Crystal record: Na3Eu3GeAs4 (P63mc)

The starting structure is that of Na3Ca3AlAs4 (P63mc), with Ca replaced by Eu, and Al replaced by Ge.

Method
VASP relaxed the atoms and the lattice in PBE+U, with PBE PAW potentials (Na_pv, Ge_d, As, Eu), a 520 eV cutoff, Gaussian smearing of 0.1 eV, U = 6 eV on Eu f and 3×3×4 k-points along the computed cell's own vectors. The spins are collinear and spin–orbit coupling is left out, so no moment has an orbital part. An atom's moment is the part within a sphere round it, so the atoms' moments needn't add up to the cell's. In a test, a search of spin orders like the one below ended with antiparallel spins for three in four known antiferromagnets, and with parallel ones for seven in eight ferromagnets.

Computing times, on virtual CPUs of a shared server
Method | k-points | Work | Runs | Total CPU time
PBE+U (VASP) | 3×3×4 | 1 cell of 22 atoms, relaxed | 6 | 20 h
A total includes any relaxation, mostly from another method's geometry, and further runs for band edges, spin states, other properties or references, whose cells and meshes can differ.

The PBE+U formation energy is against the pure elements, each relaxed by the same method, and has no fitted corrections. In a test on known compounds, such values lay typically 0.05 eV per atom from measured enthalpies, and over 0.18 in one case of ten. It doesn't show whether the crystal is stable against other compounds.

Structure
The crystal is hexagonal, P63mc (No. 186), with a = 9.706 Å, c = 7.518 Å. These and the sites are of the conventional cell, and the computed one has 22 atoms.

Element | Site | Position | Spin moment in PBE+U (μB)
Na | 6c | 0.1323, 0.2647, 0.1681 | 0.00
Ge | 2b | 2/3, 1/3, 0.3779 | 0.03
As | 6c | 0.3782, 0.1891, 0.2767 | −0.03
As | 2b | 1/3, 2/3, 0.2313 | −0.03
Eu | 6c | 0.0452, 0.5226, 0.4990 | 6.75

Results
Net spin moment of the 22-atom cell: PBE+U gives 42.62 μB
Formation energy: PBE+U gives −0.738 eV/atom
Volume: PBE+U gives 27.88 Å³ per atom

In PBE+U the state given has parallel spins, and no gap or one of under 0.1 eV. Its spins started with sizes of 7 μB on Eu. The crystal was first relaxed from a start with parallel spins, and two other patterns of signs were then tried at that geometry. The first state is the one given. The nearest other had antiparallel spins that don't cancel, with a net moment of 14.25 μB for this cell, and lay 1 meV per atom of Eu above it. So small a difference leaves the true order open. The relaxation kept the symmetry of the atoms and their starting spins. Any distortions of under 0.02 Å were then averaged out.